Crystal record: Gd2TlP2 (Cmc21)

The starting structure is that of Ca2CdAs2 (Cmc21), with Ca replaced by Gd, Cd replaced by Tl, and As replaced by P.

VASP relaxed the atoms and the lattice in PBE+U, with PBE PAW potentials (P, Gd, Tl_d), a 520 eV cutoff, Gaussian smearing of 0.1 eV, U = 6 eV on Gd f and 7×4×7 k-points along the computed cell's own vectors. The spins are collinear and spin–orbit coupling is left out, so no moment has an orbital part. An atom's moment is the part within a sphere round it, so the atoms' moments needn't add up to the cell's. In a test, a search of spin orders like the one below ended with antiparallel spins for three in four known antiferromagnets, and with parallel ones for seven in eight ferromagnets.

Computing times, on virtual CPUs of a shared Intel Xeon server
Method | k-points | Work | Runs | Total CPU time
PBE+U (VASP) | 7×4×7 | 1 cell of 10 atoms, relaxed | 30 | 60 h
A total includes any relaxation, mostly from another method's geometry, and further runs for band edges, spin states, other properties or references, whose cells and meshes can differ.

A machine-learned potential finds that the relaxed structure, once disturbed, distorts and gains about 52 meV per atom or more. The atoms moved far, or the cell changed much in shape, as it relaxed. So its bonds may not be those of the starting structure. The PBE+U formation energy is against the pure elements, each relaxed by the same method, and has no fitted corrections. In a test on known compounds, such values lay typically 0.05 eV per atom from measured enthalpies, and over 0.18 in one case of ten. It doesn't show whether the crystal is stable against other compounds.

Property | Method and value
Net spin moment of the 10-atom cell | PBE+U gives 29.50 μB
Formation energy | PBE+U gives −0.811 eV/atom
Volume | PBE+U gives 24.45 Å³ per atom

In PBE+U the state given has parallel spins, and no gap or one of under 0.1 eV. Its spins started with sizes of 7 μB on Gd. The crystal was first relaxed from a start with parallel spins, and two other patterns of signs were then tried at that geometry. The first state is the one given. The nearest other had antiparallel spins that cancel, and lay 5 meV per atom of Gd above it. So small a difference leaves the true order open. The relaxation kept the symmetry of the atoms and their starting spins. Any distortions of under 0.02 Å were then averaged out.

The crystal is orthorhombic, Cmc21 (No. 36), with a = 3.969 Å, b = 18.662 Å, c = 6.601 Å. These and the sites are of the conventional cell, and the computed one has 10 atoms.

Element | Site | Position | Spin moment in PBE+U (μB)
P | 4a | 0, 0.0775, 0.4910 | −0.07
P | 4a | 0, 0.2983, 0.4028 | −0.04
Gd | 4a | 0, 0.6933, 0.4750 | 6.92
Gd | 4a | 0, 0.4792, 0.2774 | 7.06
Tl | 4a | 0, 0.1122, 0.0582 | 0.02